Hg2Zn3Te5 (R3m)

The starting structure is that of ZnTe (F-43m), with 2/5 of the Zn replaced by Hg in one ordered arrangement.

HSE06: hybrid DFT (our DFT code), gave the structure
r2SCAN: meta-GGA DFT (our DFT code), relaxed for itself
PET-OMAD-S: machine-learned potential, relaxed for itself

Computing times, on virtual CPUs of a shared Intel Xeon server
Method | k-points | One run
HSE06 (our DFT code) | 6×6×6 | 4 min on 12 CPUs
r2SCAN (our DFT code) | 6×6×6 | 2.4 min on 2 CPUs
r2SCAN+D3(BJ) (our DFT code) | 6×6×6 | 2.5 min on 1 CPU
HSEsol (our DFT code) | 4×4×4 | 2.5 min on 4 CPUs
PET-OMAD-S | n/a | under 1 s on 1 CPU
One run is the wall time to compute the 10-atom cell from scratch, at fixed geometry with those k-points, plus any analysis of its bands, orbitals and charges, which differs between methods.

Spin-orbit coupling is left out of the properties listed below, though the crystal holds Hg and Te.

The crystal is trigonal (R3m). Its primitive cell in fractional coordinates:
a, b, c = 4.464, 4.464, 18.43 Å; α, β, γ = 90°, 96.96°, 120°
Zn 0.5993 0.2997 0.899
Zn 0.9967 0.4983 0.495
Zn 0.2025 0.1012 0.3037
Te 0.9029 0.9514 0.8543
Te 0.0936 0.5468 0.6405
Te 0.2999 0.1499 0.4498
Te 0.5057 0.7528 0.2585
Te 0.6964 0.3482 0.0447
Hg 0.8001 0.9 0.7001
Hg 0.4029 0.7015 0.1044

Zn has 4 Te at 2.65 to 2.71 Å; Hg has 4 Te at 2.80 to 2.81 Å.

At 0 K, PET-OMAD-S finds a vibration that is very soft or unstable.

Property | HSE06 | r2SCAN | PET-OMAD-S
Band gap (eV) | 0.94 | 0.53 | n/a
Formation energy (eV/atom) | −0.464 | −0.395 | −0.276
Volume per atom (Å³) | 31.49 | 31.23 | 30.58
Bulk modulus (GPa) | n/a | n/a | 45
Harmonic-mean electron mass (m_e) | n/a | 0.052 | n/a
Harmonic-mean hole mass (m_e) | n/a | 0.13 | n/a

In HSE06 the gap is direct. Local-orbital LDA in the program SIESTA disagrees on the band gap, giving 0.08 eV. PBEsol in our DFT code disagrees on the band gap, giving 0.12 eV.